Relaxed structures: ScAgO2

In ScAgO2, one O atom in 26 was replaced by H or S. All runs used one cell of 52 atoms, in which the atoms and the lattice relaxed.

ScAgO2 (R-3m), relaxed in r2SCAN:
{"group": "R-3m", "cell": {"a": 3.204, "c": 18.604}, "sites": [["Ag", "3a", 0, 0, 0], ["O", "6c", 0, 0, 0.1116], ["Sc", "3b", 0, 0, 0.5]]}

ScAgO2 (R-3m), relaxed in r2SCAN+SOC:
{"group": "R-3m", "cell": {"a": 3.204, "c": 18.602}, "sites": [["Ag", "3a", 0, 0, 0], ["O", "6c", 0, 0, 0.1116], ["Sc", "3b", 0, 0, 0.5]]}

ScAgO2 (R-3m), relaxed in HSEsol:
{"group": "R-3m", "cell": {"a": 3.186, "c": 18.353}, "sites": [["Ag", "3a", 0, 0, 0], ["O", "6c", 0, 0, 0.1116], ["Sc", "3b", 0, 0, 0.5]]}

H substituting for O in ScAgO2 (R-3m), 1 in 26, relaxed in r2SCAN:
{"group": "R3", "cell": {"a": 11.558, "c": 18.682}, "sites": [["Ag", "3a", 0, 0, 0.9927], ["Ag", "9b", 0.0284, 0.5906, 0.6665], ["Ag", "9b", 0.0521, 0.1809, 0.3334], ["Ag", "9b", 0.104, 0.3628, 0.6657], ["Ag", "9b", 0.1768, 0.1268, 0.6682], ["H", "3a", 0, 0, 0.8981], ["O", "3a", 0, 0, 0.11], ["O", "9b", 0.0249, 0.5881, 0.5544], ["O", "9b", 0.0251, 0.5906, 0.7786], ["O", "9b", 0.0513, 0.1792, 0.2215], ["O", "9b", 0.0514, 0.1797, 0.4453], ["O", "9b", 0.1011, 0.359, 0.554], ["O", "9b", 0.1027, 0.3612, 0.7777], ["O", "9b", 0.1739, 0.1242, 0.7819], ["O", "9b", 0.1792, 0.1292, 0.5553], ["Sc", "3a", 0, 0, 0.4998], ["Sc", "9b", 0.0249, 0.5889, 0.1674], ["Sc", "9b", 0.0545, 0.1902, 0.8298], ["Sc", "9b", 0.106, 0.3603, 0.1672], ["Sc", "9b", 0.1769, 0.1276, 0.1663]]}

H substituting for O in ScAgO2 (R-3m), 1 in 26, relaxed in PBEsol:
{"group": "R3", "cell": {"a": 11.509, "c": 18.468}, "sites": [["Ag", "3a", 0, 0, 0.0075], ["Ag", "9b", 0.0296, 0.4375, 0.6676], ["Ag", "9b", 0.0501, 0.8733, 0.3318], ["Ag", "9b", 0.105, 0.7424, 0.6669], ["Ag", "9b", 0.1815, 0.0524, 0.6666], ["H", "3a", 0, 0, 0.1021], ["O", "3a", 0, 0, 0.8903], ["O", "9b", 0.0254, 0.4344, 0.7791], ["O", "9b", 0.0278, 0.4361, 0.5557], ["O", "9b", 0.0497, 0.8759, 0.2182], ["O", "9b", 0.0499, 0.8707, 0.4446], ["O", "9b", 0.1013, 0.7427, 0.5551], ["O", "9b", 0.1031, 0.7451, 0.7787], ["O", "9b", 0.1793, 0.0513, 0.7783], ["O", "9b", 0.1797, 0.0513, 0.5551], ["Sc", "3a", 0, 0, 0.5003], ["Sc", "9b", 0.027, 0.4393, 0.1661], ["Sc", "9b", 0.0493, 0.8725, 0.8337], ["Sc", "9b", 0.1026, 0.7444, 0.1661], ["Sc", "9b", 0.1899, 0.0544, 0.1698]]}

H substituting for O in ScAgO2 (R-3m), 1 in 26, relaxed in r2SCAN+SOC:
{"group": "R3", "cell": {"a": 11.558, "c": 18.678}, "sites": [["Ag", "3a", 0, 0, 0.0072], ["Ag", "9b", 0.0294, 0.4374, 0.6676], ["Ag", "9b", 0.05, 0.8733, 0.3318], ["Ag", "9b", 0.1045, 0.7426, 0.6668], ["Ag", "9b", 0.181, 0.0522, 0.6666], ["H", "3a", 0, 0, 0.1019], ["O", "3a", 0, 0, 0.89], ["O", "9b", 0.0256, 0.4344, 0.7793], ["O", "9b", 0.0278, 0.436, 0.5556], ["O", "9b", 0.0497, 0.8758, 0.2182], ["O", "9b", 0.05, 0.8708, 0.4447], ["O", "9b", 0.1011, 0.7427, 0.5548], ["O", "9b", 0.1034, 0.7452, 0.7789], ["O", "9b", 0.1792, 0.0513, 0.7785], ["O", "9b", 0.1798, 0.0514, 0.5548], ["Sc", "3a", 0, 0, 0.5003], ["Sc", "9b", 0.0269, 0.4393, 0.1661], ["Sc", "9b", 0.0493, 0.8724, 0.8337], ["Sc", "9b", 0.1027, 0.7444, 0.1659], ["Sc", "9b", 0.1901, 0.0545, 0.1701]]}

H substituting for O in ScAgO2 (R-3m), 1 in 26, relaxed in HSE06:
{"group": "R3", "cell": {"a": 11.61, "c": 18.634}, "sites": [["Ag", "3a", 0, 0, 0.9934], ["Ag", "9b", 0.0285, 0.591, 0.6665], ["Ag", "9b", 0.0525, 0.1812, 0.3334], ["Ag", "9b", 0.1039, 0.3621, 0.6655], ["Ag", "9b", 0.1761, 0.1261, 0.6681], ["H", "3a", 0, 0, 0.898], ["O", "3a", 0, 0, 0.1112], ["O", "9b", 0.0251, 0.5881, 0.5542], ["O", "9b", 0.0253, 0.5911, 0.7789], ["O", "9b", 0.0515, 0.18, 0.4454], ["O", "9b", 0.0515, 0.1796, 0.2212], ["O", "9b", 0.1008, 0.3589, 0.5536], ["O", "9b", 0.1029, 0.3615, 0.7779], ["O", "9b", 0.1735, 0.1239, 0.7825], ["O", "9b", 0.1793, 0.1293, 0.5546], ["Sc", "3a", 0, 0, 0.4996], ["Sc", "9b", 0.0249, 0.5888, 0.1675], ["Sc", "9b", 0.0546, 0.1907, 0.8296], ["Sc", "9b", 0.1062, 0.3603, 0.167], ["Sc", "9b", 0.1768, 0.1275, 0.1666]]}

S substituting for O in ScAgO2 (R-3m), 1 in 26, relaxed in r2SCAN:
{"group": "R3", "cell": {"a": 11.613, "c": 18.78}, "sites": [["Ag", "3a", 0, 0, 0.0219], ["Ag", "9b", 0.0309, 0.5928, 0.6666], ["Ag", "9b", 0.0521, 0.1829, 0.3348], ["Ag", "9b", 0.1058, 0.3672, 0.6631], ["Ag", "9b", 0.1798, 0.1294, 0.6643], ["O", "3a", 0, 0, 0.1277], ["O", "9b", 0.0275, 0.5903, 0.554], ["O", "9b", 0.0285, 0.5936, 0.7788], ["O", "9b", 0.0509, 0.1789, 0.4448], ["O", "9b", 0.0533, 0.1857, 0.225], ["O", "9b", 0.0988, 0.3577, 0.5508], ["O", "9b", 0.1081, 0.3698, 0.7759], ["O", "9b", 0.1788, 0.1275, 0.7753], ["O", "9b", 0.1789, 0.1298, 0.5535], ["S", "3a", 0, 0, 0.9053], ["Sc", "3a", 0, 0, 0.4989], ["Sc", "9b", 0.0242, 0.588, 0.1666], ["Sc", "9b", 0.0544, 0.1908, 0.8232], ["Sc", "9b", 0.1059, 0.3595, 0.1651], ["Sc", "9b", 0.1799, 0.1297, 0.1734]]}

S substituting for O in ScAgO2 (R-3m), 1 in 26, relaxed in PBEsol:
{"group": "R3", "cell": {"a": 11.561, "c": 18.577}, "sites": [["Ag", "3a", 0, 0, 0.9785], ["Ag", "9b", 0.035, 0.4398, 0.6702], ["Ag", "9b", 0.0504, 0.8703, 0.3358], ["Ag", "9b", 0.1053, 0.7402, 0.6665], ["Ag", "9b", 0.1833, 0.0523, 0.665], ["O", "3a", 0, 0, 0.8722], ["O", "9b", 0.0251, 0.4321, 0.7824], ["O", "9b", 0.0376, 0.4421, 0.5577], ["O", "9b", 0.0493, 0.8703, 0.4463], ["O", "9b", 0.0515, 0.8723, 0.2251], ["O", "9b", 0.1011, 0.739, 0.5545], ["O", "9b", 0.1049, 0.7431, 0.7789], ["O", "9b", 0.1791, 0.0513, 0.5552], ["O", "9b", 0.1861, 0.0535, 0.7748], ["S", "3a", 0, 0, 0.0957], ["Sc", "3a", 0, 0, 0.5011], ["Sc", "9b", 0.0261, 0.4392, 0.1685], ["Sc", "9b", 0.0503, 0.8704, 0.8259], ["Sc", "9b", 0.1028, 0.7455, 0.166], ["Sc", "9b", 0.1908, 0.0544, 0.1779]]}

S substituting for O in ScAgO2 (R-3m), 1 in 26, relaxed in r2SCAN+SOC:
{"group": "R3", "cell": {"a": 11.612, "c": 18.776}, "sites": [["Ag", "3a", 0, 0, 0.9781], ["Ag", "9b", 0.0338, 0.4391, 0.6702], ["Ag", "9b", 0.0504, 0.8706, 0.3357], ["Ag", "9b", 0.1047, 0.7405, 0.6668], ["Ag", "9b", 0.1829, 0.0521, 0.6652], ["O", "3a", 0, 0, 0.8723], ["O", "9b", 0.0243, 0.4321, 0.7825], ["O", "9b", 0.0365, 0.4414, 0.5574], ["O", "9b", 0.0491, 0.8702, 0.4464], ["O", "9b", 0.0514, 0.8725, 0.2247], ["O", "9b", 0.1016, 0.7397, 0.5546], ["O", "9b", 0.1039, 0.7431, 0.7793], ["O", "9b", 0.1789, 0.0509, 0.5552], ["O", "9b", 0.1856, 0.0533, 0.775], ["S", "3a", 0, 0, 0.0947], ["Sc", "3a", 0, 0, 0.5011], ["Sc", "9b", 0.0262, 0.4393, 0.1682], ["Sc", "9b", 0.0502, 0.8703, 0.8266], ["Sc", "9b", 0.1029, 0.7453, 0.1667], ["Sc", "9b", 0.1908, 0.0544, 0.1768]]}

S substituting for O in ScAgO2 (R-3m), 1 in 26, relaxed in HSE06:
{"group": "R3", "cell": {"a": 11.66, "c": 18.728}, "sites": [["Ag", "3a", 0, 0, 0.0225], ["Ag", "9b", 0.0312, 0.5927, 0.6664], ["Ag", "9b", 0.052, 0.1824, 0.3348], ["Ag", "9b", 0.1063, 0.3675, 0.6631], ["Ag", "9b", 0.1796, 0.1292, 0.6644], ["O", "3a", 0, 0, 0.1283], ["O", "9b", 0.0269, 0.5901, 0.5535], ["O", "9b", 0.0283, 0.5931, 0.779], ["O", "9b", 0.0508, 0.1787, 0.445], ["O", "9b", 0.0532, 0.1855, 0.2246], ["O", "9b", 0.099, 0.3574, 0.5504], ["O", "9b", 0.1077, 0.369, 0.7762], ["O", "9b", 0.1784, 0.1272, 0.7757], ["O", "9b", 0.1789, 0.1299, 0.5533], ["S", "3a", 0, 0, 0.9056], ["Sc", "3a", 0, 0, 0.499], ["Sc", "9b", 0.0243, 0.5881, 0.1662], ["Sc", "9b", 0.0544, 0.1911, 0.8238], ["Sc", "9b", 0.106, 0.3596, 0.1654], ["Sc", "9b", 0.1799, 0.1298, 0.1731]]}

S substituting for O in ScAgO2 (R-3m), 1 in 26, relaxed in HSEsol:
{"group": "R3", "cell": {"a": 11.547, "c": 18.528}, "sites": [["Ag", "3a", 0, 0, 0.9775], ["Ag", "9b", 0.0351, 0.44, 0.6703], ["Ag", "9b", 0.0504, 0.8705, 0.3358], ["Ag", "9b", 0.1055, 0.7402, 0.6668], ["Ag", "9b", 0.1827, 0.0521, 0.6651], ["O", "3a", 0, 0, 0.8716], ["O", "9b", 0.0245, 0.4322, 0.7827], ["O", "9b", 0.0367, 0.4416, 0.5576], ["O", "9b", 0.0491, 0.87, 0.4465], ["O", "9b", 0.0513, 0.8727, 0.2248], ["O", "9b", 0.1016, 0.7396, 0.5546], ["O", "9b", 0.1041, 0.743, 0.7794], ["O", "9b", 0.1788, 0.0509, 0.5551], ["O", "9b", 0.1858, 0.0533, 0.7749], ["S", "3a", 0, 0, 0.0946], ["Sc", "3a", 0, 0, 0.5009], ["Sc", "9b", 0.0261, 0.4393, 0.1682], ["Sc", "9b", 0.0503, 0.8703, 0.8264], ["Sc", "9b", 0.1028, 0.7454, 0.1669], ["Sc", "9b", 0.191, 0.0544, 0.1768]]}
